Relaxed structures: ZrNiGa

In ZrNiGa, one Zr atom in 9 was replaced by Y, Nb or Hf. All runs used one cell of 27 atoms, in which the atoms and the lattice relaxed.

ZrNiGa (P-62m), relaxed in HSE06:
{"group": "P-62m", "cell": {"a": 6.857, "c": 3.429}, "sites": [["Ga", "3g", 0, 0.2575, 0.5], ["Ni", "1a", 0, 0, 0], ["Ni", "2d", "1/3", "2/3", 0.5], ["Zr", "3f", 0, 0.5954, 0]]}

Y substituting for Zr in ZrNiGa (P-62m), 1 in 9, relaxed in r2SCAN:
27
Lattice="6.9127 0.0026 3.4239 -3.4559 5.9857 3.4273 -3.4586 -5.9853 3.4239" pbc="T T T"
Ga -0.877 -1.504 1.753
Ga 1.741 0.008 1.753
Ga -0.865 1.498 1.851
Zr -2.111 -3.578 3.409
Zr 1.381 -2.393 3.427
Zr 4.154 0.039 3.409
Zr -2.096 3.631 3.442
Zr -2.784 -0.043 3.462
Zr 1.43 2.39 3.462
Ni 0.01 -0.017 3.618
Ni -0.034 -4.043 5.015
Ni 3.518 -1.992 5.015
Ga -0.943 -1.639 5.135
Ga 1.891 -0.003 5.135
Ga -0.945 1.637 5.122
Ni -3.484 2.013 5.14
Ni -0.001 4.024 5.14
Ni -3.445 -2.007 5.263
Ni 3.461 1.98 5.263
Ni -0.015 0.027 6.661
Ni 3.43 -5.941 6.837
Y 1.439 -2.492 6.839
Zr -2.814 -0.003 6.825
Zr 1.41 2.435 6.825
Ga -0.864 1.497 8.437
Ga -0.898 -1.497 8.523
Ga 1.745 0.029 8.523

Y substituting for Zr in ZrNiGa (P-62m), 1 in 9, relaxed in PBEsol:
27
Lattice="6.8653 0.0031 3.4043 -3.4317 5.9438 3.4076 -3.4353 -5.944 3.4043" pbc="T T T"
Ga -0.873 -1.501 1.739
Ga 1.737 0.006 1.739
Ga -0.863 1.495 1.831
Zr -2.093 -3.55 3.392
Zr 1.374 -2.379 3.407
Zr -2.766 -0.04 3.44
Zr 4.121 0.037 3.392
Zr 1.418 2.376 3.44
Zr -2.078 3.6 3.421
Ni 0.011 -0.018 3.575
Ni -0.031 -4.012 4.999
Ni 3.49 -1.98 4.999
Ga -0.935 -1.623 5.106
Ga 1.873 -0.002 5.106
Ga -0.936 1.621 5.093
Ni -3.459 1.997 5.111
Ni 0 3.994 5.111
Ni -3.424 -1.993 5.22
Ni 3.438 1.969 5.22
Ni -0.014 0.024 6.645
Ni 3.407 -5.901 6.799
Y 1.425 -2.468 6.8
Zr -2.795 -0.003 6.787
Zr 1.4 2.419 6.787
Ga -0.864 1.496 8.399
Ga -0.895 -1.494 8.479
Ga 1.742 0.028 8.479

Y substituting for Zr in ZrNiGa (P-62m), 1 in 9, relaxed in HSE06:
27
Lattice="6.9215 0.0001 3.4083 -3.4628 5.9978 3.4126 -3.4608 -5.9941 3.4083" pbc="T T T"
Ga -0.883 -1.504 1.74
Ga 1.744 0.012 1.74
Ga -0.866 1.5 1.851
Zr -2.113 -3.568 3.392
Zr 1.388 -2.404 3.403
Zr -2.803 -0.051 3.442
Zr 4.146 0.046 3.392
Zr 1.445 2.402 3.442
Zr -2.097 3.631 3.437
Ni 0.012 -0.02 3.581
Ni -0.032 -4.043 4.962
Ni 3.518 -1.994 4.962
Ga -0.933 -1.627 5.107
Ga 1.875 -0.005 5.107
Ga -0.936 1.621 5.097
Ni -3.488 2.019 5.12
Ni -0.004 4.03 5.12
Ni -3.449 -2.009 5.265
Ni 3.464 1.982 5.265
Ni -0.012 0.021 6.652
Ni 3.435 -5.949 6.81
Y 1.446 -2.504 6.811
Zr -2.816 -0.003 6.797
Zr 1.41 2.437 6.797
Ga -0.867 1.502 8.399
Ga -0.899 -1.5 8.493
Ga 1.748 0.029 8.493

Nb substituting for Zr in ZrNiGa (P-62m), 1 in 9, relaxed in r2SCAN:
27
Lattice="6.8078 0 3.4488 -3.4062 5.8998 3.4533 -3.4039 -5.8957 3.4488" pbc="T T T"
Ga -0.909 1.575 1.609
Ga -0.88 -1.57 1.753
Ga 1.8 -0.023 1.753
Ni -0.018 0.031 3.369
Zr -2.748 0.075 3.419
Zr 1.309 2.417 3.419
Zr -2.016 3.491 3.435
Zr -1.975 -3.561 3.474
Zr 1.394 -2.414 3.478
Zr 4.071 -0.07 3.474
Ni -3.373 5.843 3.507
Ni -3.416 -1.956 5
Ni 3.402 1.98 5
Ga -0.867 -1.483 5.156
Ga -5.058 -0.022 5.165
Ga 1.718 0.009 5.156
Ga -0.869 1.505 5.176
Ni -3.392 1.954 5.183
Ni 0.003 3.915 5.183
Ga 2.548 4.369 5.165
Ga 2.521 -4.367 5.287
Ni 0.017 -3.915 5.347
Ni 3.382 -1.973 5.347
Nb 1.316 -2.28 6.893
Zr -2.76 0.009 6.908
Ni -0.006 0.011 6.922
Zr 1.372 2.395 6.908

Nb substituting for Zr in ZrNiGa (P-62m), 1 in 9, relaxed in PBEsol:
27
Lattice="6.7703 0.0003 3.4221 -3.3872 5.8669 3.4265 -3.3854 -5.8632 3.4221" pbc="T T T"
Ga -0.905 1.568 1.599
Ga -0.877 -1.562 1.736
Ga 1.791 -0.022 1.736
Ni -0.018 0.03 3.349
Zr -1.963 -3.541 3.446
Zr 4.048 -0.07 3.446
Zr -2.729 0.074 3.393
Zr 1.3 2.401 3.393
Zr -2.005 3.473 3.407
Zr 1.384 -2.398 3.451
Ni -3.356 5.813 3.471
Ni -3.392 -1.945 4.969
Ni 3.38 1.965 4.969
Ga -0.865 -1.483 5.12
Ga -5.02 -0.022 5.125
Ga 1.717 0.008 5.12
Ga -0.868 1.503 5.139
Ni -3.372 1.945 5.14
Ni 0.002 3.893 5.14
Ga 2.529 4.337 5.125
Ga 2.503 -4.335 5.242
Ni 0.014 -3.897 5.299
Ni 3.367 -1.961 5.299
Nb 1.309 -2.266 6.84
Zr -2.743 0.009 6.855
Ni -0.008 0.014 6.872
Zr 1.364 2.38 6.855

Nb substituting for Zr in ZrNiGa (P-62m), 1 in 9, relaxed in HSE06:
27
Lattice="6.8354 0.0036 3.4168 -3.4155 5.9159 3.4185 -3.4208 -5.9178 3.4168" pbc="T T T"
Ni 0.032 -0.056 0.067
Ga -0.92 1.593 1.577
Ga -0.887 -1.582 1.734
Ga 1.813 -0.023 1.734
Ni -0.022 0.038 3.309
Zr -1.981 -3.566 3.445
Zr 1.404 -2.432 3.435
Zr 4.079 -0.068 3.445
Zr -2.768 0.07 3.382
Zr 1.323 2.432 3.382
Zr -2.017 3.494 3.409
Ni -3.411 -1.963 4.946
Ni 3.406 1.972 4.946
Ga -0.854 -1.484 5.104
Ga -5.081 -0.037 5.12
Ga 1.713 -0.002 5.104
Ga -0.866 1.499 5.115
Ni -3.402 1.953 5.129
Ni 0.01 3.923 5.129
Ga 2.573 4.382 5.12
Ga 2.522 -4.369 5.263
Ni 0.009 -3.944 5.313
Ni 3.411 -1.98 5.313
Nb 1.311 -2.271 6.829
Zr -2.773 0.01 6.841
Zr 1.378 2.406 6.841
Ni -0.014 0.024 6.867

Hf substituting for Zr in ZrNiGa (P-62m), 1 in 9, relaxed in r2SCAN:
27
Lattice="6.8421 -0.004 3.4383 -3.4245 5.9314 3.4383 -3.4176 -5.9274 3.4383" pbc="T T T"
Ga -0.88 -1.536 1.725
Ga 1.77 -0.006 1.725
Ga -0.887 1.536 1.698
Zr -2.033 -3.544 3.441
Zr -2.759 0.012 3.434
Ni -0.003 0.005 3.434
Zr 4.086 -0.012 3.441
Zr 1.369 2.395 3.434
Zr -2.04 3.533 3.428
Ni -3.417 5.919 3.439
Zr 1.384 -2.397 3.451
Ni -3.428 -1.975 5.123
Ni 3.424 1.981 5.123
Ga 2.539 -4.398 5.174
Ni 0.007 -3.947 5.189
Ni 3.415 -1.98 5.189
Ga -0.884 -1.527 5.156
Ga -5.073 0 5.153
Ga 1.765 0.002 5.156
Ga -0.885 1.532 5.162
Ni -3.42 1.978 5.16
Ni -0.003 3.951 5.16
Ga 2.536 4.393 5.153
Hf 1.372 -2.376 6.875
Zr -2.763 0.001 6.877
Ni 0.001 -0.001 6.881
Zr 1.381 2.393 6.877

Hf substituting for Zr in ZrNiGa (P-62m), 1 in 9, relaxed in PBEsol:
27
Lattice="6.7999 -0.0038 3.4166 -3.4033 5.8946 3.4167 -3.3966 -5.8908 3.4166" pbc="T T T"
Ga -0.877 -1.53 1.713
Ga 1.764 -0.005 1.713
Ga -0.883 1.529 1.692
Zr -2.022 -3.522 3.419
Zr 1.375 -2.381 3.428
Zr -2.743 0.01 3.413
Ni -0.003 0.005 3.414
Zr 4.061 -0.009 3.419
Zr 1.362 2.381 3.413
Zr -2.027 3.511 3.408
Ni -3.397 5.884 3.417
Ga 2.522 -4.368 5.136
Ni -3.407 -1.963 5.096
Ga -0.883 -1.523 5.123
Ga -5.037 0.002 5.122
Ga 1.761 0.003 5.123
Ga -0.882 1.527 5.13
Ni -3.399 1.966 5.128
Ni 3.403 1.969 5.096
Ni -0.003 3.927 5.128
Ga 2.517 4.363 5.122
Ni 0.007 -3.923 5.15
Ni 3.394 -1.967 5.15
Hf 1.365 -2.365 6.831
Zr -2.746 0 6.834
Ni 0.002 -0.004 6.835
Zr 1.373 2.378 6.834

Hf substituting for Zr in ZrNiGa (P-62m), 1 in 9, relaxed in HSE06:
27
Lattice="6.8522 -0.0043 3.4254 -3.4298 5.9405 3.4253 -3.4223 -5.9364 3.4254" pbc="T T T"
Ga -0.879 -1.533 1.719
Ga 1.767 -0.005 1.719
Ga -0.884 1.531 1.699
Zr -2.035 -3.542 3.428
Zr 1.39 -2.408 3.436
Zr -2.774 0.01 3.423
Ni -0.002 0.004 3.424
Zr 4.085 -0.008 3.428
Zr 1.378 2.407 3.423
Zr -2.039 3.532 3.417
Ni -3.424 5.931 3.427
Ga 2.548 -4.412 5.147
Ni -3.432 -1.978 5.106
Ga -0.886 -1.527 5.133
Ga -5.087 0.002 5.136
Ga 1.765 0.004 5.133
Ga -0.883 1.53 5.143
Ni -3.426 1.981 5.145
Ni 3.429 1.983 5.106
Ni -0.003 3.958 5.145
Ga 2.542 4.407 5.136
Ni 0.006 -3.955 5.164
Ni 3.422 -1.983 5.164
Hf 1.38 -2.39 6.848
Zr -2.776 -0.001 6.851
Ni 0.002 -0.003 6.85
Zr 1.389 2.404 6.851
